Orthorhombic AgTaSe3 from first principles

AgTaSe3 was derived from AgTaS3 (Cmcm) by replacing S by Se.

Method
The geometry is from r2SCAN (VASP, 450 eV cutoff) under symmetry constraints. Values from PBEsol (VASP) and the machine-learned potential PET-OMAD-S follow a separate relaxation.

Computing times, on virtual CPUs of a shared AMD EPYC server
Method | k-points | One run
r2SCAN (VASP) | 9×9×4 | not given
r2SCAN (GPAW) | 9×9×4 | 6.9 min on 8 CPUs
PBEsol (VASP) | 9×9×4 | not given
MS-PBEl (VASP) | 9×9×4 | not given
PET-OMAD-S | n/a | under 1 s on 1 CPU
One run is the wall time to compute the 10-atom cell from scratch, at fixed geometry with those k-points, plus any analysis of its bands, orbitals and charges, which differs between methods.

The density of states is a broadened average over interpolated bands, and can be 20% or more from the value at the Fermi level itself.

Properties
Formation energy (eV/atom): r2SCAN gives −0.606, PBEsol gives −0.536, PET-OMAD-S gives −0.530
Volume per atom (Å³): r2SCAN gives 21.39, PBEsol gives 20.54, PET-OMAD-S gives 20.56
Bulk modulus (GPa): PET-OMAD-S gives 79
Density of states within 0.4 eV of E_F (states/eV per atom): r2SCAN gives 0.08, PBEsol gives 0.14

It has no band gap in r2SCAN, and the states at the Fermi level are mainly Se p and Ta d.

Stability
At 0 K, PET-OMAD-S finds a vibration that is very soft or unstable.

Structure
The crystal is orthorhombic (Cmcm). Its primitive cell in POSCAR format:
AgTaSe3
1.0
-3.544 0 0
-1.772 7.3483 0
0 0 -8.2129
Se Ag Ta
6 2 2
Direct
0.1019 0.7962 0.75
0.8981 0.2038 0.25
0.6711 0.6578 0.4304
0.3289 0.3422 0.5696
0.3289 0.3422 0.9304
0.6711 0.6578 0.0696
0 0 0
0 0 0.5
0.7376 0.5248 0.75
0.2624 0.4752 0.25